Relaxed structures: Mn2FeNi9

In Mn2FeNi9, every Ni atom was replaced by Pd or Pt. Each began in the structure of Mn2FeNi9, and the atoms and the lattice relaxed within its symmetry.

Mn2FeNi9 (P-3m1), spin-polarized, relaxed in PBEsol:
{"group": "P-3m1", "cell": {"a": 4.953, "c": 6.068}, "sites": [["Fe", "1a", 0, 0, 0], ["Mn", "2d", "1/3", "2/3", 0.6656], ["Ni", "3e", 0, 0.5, 0], ["Ni", "6i", 0.166, 0.3319, 0.3315]]}

Mn2FeNi9 (P-3m1), spin-polarized, relaxed in r2SCAN+rVV10:
{"group": "P-3m1", "cell": {"a": 4.984, "c": 6.102}, "sites": [["Fe", "1a", 0, 0, 0], ["Mn", "2d", "1/3", "2/3", 0.6648], ["Ni", "3e", 0, 0.5, 0], ["Ni", "6i", 0.1657, 0.3314, 0.3308]]}

Mn2FeNi9 (P-3m1), spin-polarized, relaxed in HSE06:
{"group": "P-3m1", "cell": {"a": 5.051, "c": 6.202}, "sites": [["Fe", "1a", 0, 0, 0], ["Mn", "2d", "1/3", "2/3", 0.6636], ["Ni", "3e", 0, 0.5, 0], ["Ni", "6i", 0.1654, 0.3307, 0.3299]]}

Mn2FeNi9 (P-3m1), spin-polarized, relaxed in HISS:
{"group": "P-3m1", "cell": {"a": 5.049, "c": 6.22}, "sites": [["Fe", "1a", 0, 0, 0], ["Mn", "2d", "1/3", "2/3", 0.6626], ["Ni", "3e", 0, 0.5, 0], ["Ni", "6i", 0.1651, 0.3301, 0.3289]]}

Mn2FePd9 (P-3m1), spin-polarized, relaxed in PBEsol:
{"group": "P-3m1", "cell": {"a": 5.438, "c": 6.652}, "sites": [["Fe", "1a", 0, 0, 0], ["Mn", "2d", "1/3", "2/3", 0.6657], ["Pd", "3e", 0, 0.5, 0], ["Pd", "6i", 0.1659, 0.3319, 0.3315]]}

Mn2FePd9 (P-3m1), spin-polarized, relaxed in r2SCAN+rVV10:
{"group": "P-3m1", "cell": {"a": 5.47, "c": 6.701}, "sites": [["Fe", "1a", 0, 0, 0], ["Mn", "2d", "1/3", "2/3", 0.6649], ["Pd", "3e", 0, 0.5, 0], ["Pd", "6i", 0.1656, 0.3312, 0.3308]]}

Mn2FePd9 (P-3m1), spin-polarized, relaxed in HSE06:
{"group": "P-3m1", "cell": {"a": 5.518, "c": 6.764}, "sites": [["Fe", "1a", 0, 0, 0], ["Mn", "2d", "1/3", "2/3", 0.6645], ["Pd", "3e", 0, 0.5, 0], ["Pd", "6i", 0.1652, 0.3304, 0.3299]]}

Mn2FePd9 (P-3m1), spin-polarized, relaxed in HISS:
{"group": "P-3m1", "cell": {"a": 5.531, "c": 6.828}, "sites": [["Fe", "1a", 0, 0, 0], ["Mn", "2d", "1/3", "2/3", 0.6635], ["Pd", "3e", 0, 0.5, 0], ["Pd", "6i", 0.1659, 0.3317, 0.3309]]}

Mn2FePt9 (P-3m1), spin-polarized, relaxed in r2SCAN:
{"group": "P-3m1", "cell": {"a": 5.518, "c": 6.765}, "sites": [["Fe", "1a", 0, 0, 0], ["Mn", "2d", "1/3", "2/3", 0.6653], ["Pt", "3e", 0, 0.5, 0], ["Pt", "6i", 0.1659, 0.3318, 0.3314]]}

Mn2FePt9 (P-3m1), spin-polarized, relaxed in r2SCAN+rVV10:
{"group": "P-3m1", "cell": {"a": 5.497, "c": 6.738}, "sites": [["Fe", "1a", 0, 0, 0], ["Mn", "2d", "1/3", "2/3", 0.6654], ["Pt", "3e", 0, 0.5, 0], ["Pt", "6i", 0.1659, 0.3319, 0.3315]]}

Mn2FePt9 (P-3m1), spin-polarized, relaxed in HSE06:
{"group": "P-3m1", "cell": {"a": 5.524, "c": 6.775}, "sites": [["Fe", "1a", 0, 0, 0], ["Mn", "2d", "1/3", "2/3", 0.6649], ["Pt", "3e", 0, 0.5, 0], ["Pt", "6i", 0.1657, 0.3314, 0.3308]]}

Mn2FePt9 (P-3m1), spin-polarized, relaxed in HISS:
{"group": "P-3m1", "cell": {"a": 5.523, "c": 6.764}, "sites": [["Fe", "1a", 0, 0, 0], ["Mn", "2d", "1/3", "2/3", 0.6644], ["Pt", "3e", 0, 0.5, 0], ["Pt", "6i", 0.1656, 0.3311, 0.3305]]}

Mn2FePd9 (P-3m1), held on the lattice of Mn2FeNi9, spin-polarized, relaxed in r2SCAN:
{"group": "P-3m1", "cell": {"a": 5.003, "c": 6.124}, "sites": [["Fe", "1a", 0, 0, 0], ["Mn", "2d", "1/3", "2/3", 0.6661], ["Pd", "3e", 0, 0.5, 0], ["Pd", "6i", 0.1662, 0.3325, 0.3323]]}

Mn2FePd9 (P-3m1), held on the lattice of Mn2FeNi9, spin-polarized, relaxed in PBEsol:
{"group": "P-3m1", "cell": {"a": 4.953, "c": 6.067}, "sites": [["Fe", "1a", 0, 0, 0], ["Mn", "2d", "1/3", "2/3", 0.6663], ["Pd", "3e", 0, 0.5, 0], ["Pd", "6i", 0.1664, 0.3328, 0.3327]]}

Mn2FePd9 (P-3m1), held on the lattice of Mn2FeNi9, spin-polarized, relaxed in r2SCAN+rVV10:
{"group": "P-3m1", "cell": {"a": 4.984, "c": 6.103}, "sites": [["Fe", "1a", 0, 0, 0], ["Mn", "2d", "1/3", "2/3", 0.6661], ["Pd", "3e", 0, 0.5, 0], ["Pd", "6i", 0.1663, 0.3325, 0.3323]]}

Mn2FePd9 (P-3m1), held on the lattice of Mn2FeNi9, spin-polarized, relaxed in HSE06:
{"group": "P-3m1", "cell": {"a": 5.051, "c": 6.202}, "sites": [["Fe", "1a", 0, 0, 0], ["Mn", "2d", "1/3", "2/3", 0.6659], ["Pd", "3e", 0, 0.5, 0], ["Pd", "6i", 0.1661, 0.3322, 0.3319]]}

Mn2FePd9 (P-3m1), held on the lattice of Mn2FeNi9, spin-polarized, relaxed in HISS:
{"group": "P-3m1", "cell": {"a": 5.049, "c": 6.22}, "sites": [["Fe", "1a", 0, 0, 0], ["Mn", "2d", "1/3", "2/3", 0.6658], ["Pd", "3e", 0, 0.5, 0], ["Pd", "6i", 0.1661, 0.3322, 0.3318]]}
